Relaxed structures: Pb2SnSeTe2

In Pb2SnSeTe2, a fraction x of the Se atoms was replaced by S. Every composition used one cell of 12 atoms with 2 of these sites, and the atoms and the lattice relaxed.

Pb4Sn2SeSTe4 (Cm), relaxed in PBEsol (VASP):
{"group": "Cm", "cell": {"a": 22.955, "b": 4.42, "c": 7.63, "beta": 109.38}, "sites": [["Pb", "2a", 0.0831, 0.5, 0.9231], ["Pb", "2a", 0.2406, 0, 0.2629], ["Pb", "2a", 0.2489, 0.5, 0.7231], ["Pb", "2a", 0.4274, 0.5, 0.5691], ["S", "2a", 0.1585, 0.5, 0.3312], ["Se", "2a", 0.008, 0.5, 0.4978], ["Sn", "2a", 0.0877, 0, 0.4115], ["Sn", "2a", 0.4161, 0, 0.1021], ["Te", "2a", 0.1668, 0, 0.8324], ["Te", "2a", 0.3253, 0.5, 0.1618], ["Te", "2a", 0.3419, 0, 0.6768], ["Te", "2a", 0.4956, 0.5, 0.0082]]}

Pb2SnSTe2 (Cm), unstable to distortion according to a learned potential, relaxed in PBEsol (VASP):
{"group": "Cm", "cell": {"a": 22.856, "b": 4.394, "c": 7.594, "beta": 108.93}, "sites": [["Pb", "2a", 0.0779, 0.5, 0.8941], ["Pb", "2a", 0.2382, 0, 0.2639], ["Pb", "2a", 0.2482, 0.5, 0.7161], ["Pb", "2a", 0.4302, 0.5, 0.5635], ["S", "2a", 0.0101, 0.5, 0.5069], ["S", "2a", 0.1586, 0.5, 0.3425], ["Sn", "2a", 0.0852, 0, 0.4146], ["Sn", "2a", 0.4139, 0, 0.0958], ["Te", "2a", 0.1691, 0, 0.8388], ["Te", "2a", 0.3257, 0.5, 0.1686], ["Te", "2a", 0.3457, 0, 0.6813], ["Te", "2a", 0.4972, 0.5, 0.014]]}
